Relaxed structures: Ga3AsSb2

One point defect at a time was put into Ga3AsSb2: Li interstitial; F interstitial. The perfect cell has 30 atoms. Its lattice was held, and the atoms relaxed.

A neutral Li interstitial in Ga3AsSb2 (I-4m2), 30-atom cell, relaxed in r2SCAN (VASP):
31
Lattice="0 4.2369 8.4739 0 -8.4739 4.2369 8.95 -2.1185 6.3554" pbc="T T T"
Sb 1.576 0.008 2.122
As 4.445 -2.175 4.231
Ga 0.039 -4.242 4.306
Sb 1.585 0.012 6.309
Ga 3.154 -6.364 6.356
Sb 1.585 -4.249 6.402
Ga 3.117 -2.118 6.355
Ga 0.039 0.005 8.405
Ga 5.781 -8.576 8.468
As 4.512 -6.355 8.474
Li 7.334 -6.355 8.474
Ga 5.781 -4.135 8.48
As 4.445 -2.062 8.48
Ga 5.824 0.028 8.478
Sb 7.394 -8.494 10.597
Ga 3.154 -6.347 10.592
Sb 1.576 -4.245 10.589
Sb 7.391 -4.227 10.609
Ga 3.109 -2.119 10.607
Ga 8.948 -2.107 10.571
Sb 1.548 0 10.592
Sb 7.386 0 10.592
Ga 3.109 2.119 10.578
As 4.472 -6.353 12.714
Ga 0.037 -4.237 12.711
Ga 5.795 -4.237 12.711
As 4.472 -2.121 12.708
Ga 5.824 -0.028 12.707
Sb 7.391 -4.247 14.812
Sb 7.394 0.02 14.824
Ga 8.948 -6.367 14.851

A neutral Li interstitial in Ga3AsSb2 (I-4m2), 30-atom cell, relaxed in PBEsol (VASP):
31
Lattice="0 4.2282 8.4565 0 -8.4565 4.2282 8.921 -2.1141 6.3424" pbc="T T T"
Sb 1.57 0.009 2.118
As 4.428 -2.174 4.221
Ga 0.041 -4.234 4.301
Ga 3.146 -6.352 6.343
Ga 3.107 -2.114 6.342
Sb 1.583 0.014 6.291
Sb 1.583 -4.242 6.393
Ga 0.041 0.006 8.384
Ga 5.761 -8.558 8.45
As 4.499 -6.342 8.456
Li 7.317 -6.342 8.456
Ga 5.761 -4.126 8.463
As 4.428 -2.055 8.464
Ga 5.807 0.028 8.462
Ga 8.918 -2.105 10.548
Sb 7.37 -8.476 10.574
Ga 3.146 -6.332 10.57
Sb 1.57 -4.238 10.566
Sb 7.366 -4.222 10.587
Ga 3.096 -2.114 10.585
Sb 1.538 0 10.571
Sb 7.364 0 10.571
Ga 3.096 2.114 10.556
As 4.457 -6.34 12.689
Ga 0.037 -4.228 12.685
Ga 5.777 -4.228 12.685
As 4.457 -2.116 12.681
Ga 5.807 -0.028 12.68
Ga 8.918 -6.351 14.821
Sb 7.366 -4.235 14.783
Sb 7.37 0.019 14.796

A neutral F interstitial in Ga3AsSb2 (I-4m2), 30-atom cell, relaxed in r2SCAN (VASP):
31
Lattice="0 4.2369 8.4739 0 -8.4739 4.2369 8.95 -2.1185 6.3554" pbc="T T T"
Sb 1.558 -0.004 2.131
As 4.465 -2.097 4.255
Ga 0.028 0.025 4.286
Sb 1.496 -4.236 6.254
Ga 3.091 -6.326 6.365
Ga 3.063 -2.118 6.355
Sb 1.496 -0.001 6.457
Ga 0.028 -4.261 8.425
Ga 5.854 -8.458 8.488
As 4.461 -6.355 8.474
F 7.66 -6.355 8.474
Ga 5.854 -4.253 8.459
As 4.465 -2.14 8.455
Ga 5.805 -0.022 8.489
Ga 8.813 -6.341 10.352
Sb 7.374 -8.514 10.634
Ga 3.091 -6.385 10.582
Sb 1.558 -4.233 10.58
Sb 7.378 -4.167 10.605
Ga 3.176 -2.148 10.595
Sb 1.703 0 10.592
Sb 7.387 0 10.592
Ga 3.176 2.148 10.59
As 4.483 -6.347 12.687
Ga 0.012 -4.237 12.711
Ga 5.839 -4.237 12.711
As 4.483 -2.127 12.735
Ga 5.805 0.022 12.696
Sb 7.378 -4.307 14.817
Sb 7.374 0.04 14.788
Ga 8.813 -2.132 15.069

A neutral F interstitial in Ga3AsSb2 (I-4m2), 30-atom cell, relaxed in PBEsol (VASP):
31
Lattice="0 4.2282 8.4565 0 -8.4565 4.2282 8.921 -2.1141 6.3424" pbc="T T T"
Sb 1.551 -0.004 2.126
As 4.456 -2.088 4.25
Ga 0.03 0.027 4.28
Sb 1.49 -4.226 6.235
Ga 3.057 -2.114 6.342
Ga 3.078 -6.313 6.354
Sb 1.49 -0.003 6.45
Ga 0.03 -4.256 8.405
Ga 5.841 -4.251 8.442
As 4.456 -2.14 8.435
Ga 5.841 -8.434 8.471
As 4.445 -6.342 8.456
F 7.612 -6.342 8.456
Ga 5.782 -0.019 8.473
Ga 8.793 -6.325 10.342
Sb 7.353 -8.492 10.615
Ga 3.078 -6.372 10.559
Sb 1.551 -4.224 10.558
Sb 7.357 -4.157 10.584
Ga 3.167 -2.146 10.568
Sb 1.694 0 10.571
Sb 7.363 0 10.571
Ga 3.167 2.146 10.573
As 4.465 -6.333 12.661
Ga 0.009 -4.228 12.685
Ga 5.819 -4.228 12.685
As 4.465 -2.123 12.708
Ga 5.782 0.019 12.669
Sb 7.357 -4.299 14.786
Sb 7.353 0.035 14.754
Ga 8.793 -2.131 15.028
